Magnetic moments of Cd2FePO6 (Cmc21)

The starting structure is that of Cd2BiAsO6 (Cmc21), with Bi replaced by Fe, and As replaced by P.

Method
VASP relaxed the atoms and the lattice in PBE+U, with PBE PAW potentials (O, P, Fe_pv, Cd), a 520 eV cutoff, Gaussian smearing of 0.05 eV, U = 5.3 eV on Fe d and 3×3×5 k-points along the computed cell's own vectors. r2SCAN was run once at that geometry, with no U, from the same starting spins. The spins are collinear and spin–orbit coupling is left out, so no moment has an orbital part. An atom's moment is the part within a sphere round it, so the atoms' moments needn't add up to the cell's. In a test, such moments on V to Ni lay typically 0.2 to 0.4 μB from measured ordered moments. In a test, a search of spin orders like the one below ended with antiparallel spins for three in four known antiferromagnets, and with parallel ones for seven in eight ferromagnets.

Computing times, on virtual CPUs of a shared server
Method | k-points | Work | Runs | Total CPU time
PBE+U (VASP) | 3×3×5 | 1 cell of 20 atoms, relaxed | 5 | 44 min
r2SCAN (VASP) | 3×3×5 | 1 cell of 20 atoms, fixed geometry | 1 | 27 min
A total includes any relaxation, mostly from another method's geometry, and further runs for band edges, spin states, other properties or references, whose cells and meshes can differ.

A machine-learned potential finds that the relaxed structure, once disturbed, distorts and gains about 14 meV per atom or more. The PBE+U formation energy is against the pure elements, each relaxed by the same method but with no U on Fe. It includes the fitted corrections of Wang et al. (2021) that the Materials Project uses: −0.687 eV for each O and −2.256 eV for each Fe. In a test on known compounds, such values lay typically 0.05 eV per atom from measured enthalpies, and over 0.18 in one case of ten. It doesn't show whether the crystal is stable against other compounds.

Structure
The crystal is orthorhombic (Cmc21). Its 20-atom cell in POSCAR format:
Cd2FePO6
1.0
4.4679 -5.6224 0
4.4679 5.6224 0
0 0 5.1679
O P Fe Cd
12 2 2 4
Direct
0.1136 0.1732 0.2904
0.6357 0.0923 0.8188
0.1732 0.1136 0.7904
0.8268 0.8864 0.2904
0.8864 0.8268 0.7904
0.4247 0.5753 0.3284
0.6922 0.3078 0.4014
0.3643 0.9077 0.3188
0.0923 0.6357 0.3188
0.5753 0.4247 0.8284
0.3078 0.6922 0.9014
0.9077 0.3643 0.8188
0.7022 0.2978 0.6977
0.2978 0.7022 0.1977
0.0658 0.9342 0.5098
0.9342 0.0658 0.0098
0.196 0.4042 0.6164
0.5958 0.804 0.6164
0.804 0.5958 0.1164
0.4042 0.196 0.1164

Spin moments in μB, in the same order of atoms:
PBE+U: 0.01 −0.03 −0.01 0.01 −0.01 0.00 0.00 0.03 0.03 0.00 0.00 −0.03 0.00 0.00 4.23 −4.23 0.00 0.00 0.00 0.00
r2SCAN: 0.01 −0.04 −0.01 0.01 −0.01 0.00 0.00 0.04 0.04 0.00 0.00 −0.04 0.00 0.00 4.05 −4.05 0.00 0.00 0.00 0.00

Results
Property | Method and value
Net spin moment of the 20-atom cell | PBE+U gives 0.00 μB, r2SCAN gives 0.00 μB
Formation energy | PBE+U gives −1.927 eV/atom
Volume | PBE+U gives 12.98 Å³ per atom

In PBE+U the state given has antiparallel spins that cancel, and a gap at the computed k-points. Its spins started with sizes of 5 μB on Fe. The crystal was first relaxed from a start with parallel spins, and one other pattern of signs was then tried at that geometry. That lay 1 meV per atom of Fe below the first state, so it was relaxed in its turn and is the one given. The first had parallel spins, with a net moment of 10.00 μB for this cell. So small a difference leaves the true order open. The relaxation kept the symmetry of the atoms and their starting spins. Any distortions of under 0.02 Å were then averaged out.